Relaxed structures: Mo3Ge

In Mo3Ge, a fraction x of the Ge atoms was replaced by Sn. Every composition used one cell of 8 atoms with 2 of these sites, and the atoms and the lattice relaxed.

Mo3Ge (Pm-3n), relaxed in rMS-RPBEl (VASP):
{"group": "Pm-3n", "cell": {"a": 4.932}, "sites": [["Ge", "2a", 0, 0, 0], ["Mo", "6c", 0, 0.5, 0.25]]}

Mo6SnGe (Pm-3), relaxed in PBEsol (VASP):
{"group": "Pm-3", "cell": {"a": 4.993}, "sites": [["Ge", "1b", 0.5, 0.5, 0.5], ["Mo", "6f", 0, 0.5, 0.2562], ["Sn", "1a", 0, 0, 0]]}

Mo6SnGe (Pm-3), relaxed in LDA (GPAW):
{"group": "Pm-3", "cell": {"a": 4.951}, "sites": [["Ge", "1b", 0.5, 0.5, 0.5], ["Mo", "6f", 0, 0.5, 0.2563], ["Sn", "1a", 0, 0, 0]]}

Mo6SnGe (Pm-3), relaxed in rMS-RPBEl (VASP):
{"group": "Pm-3", "cell": {"a": 5.015}, "sites": [["Ge", "1b", 0.5, 0.5, 0.5], ["Mo", "6f", 0, 0.5, 0.2561], ["Sn", "1a", 0, 0, 0]]}
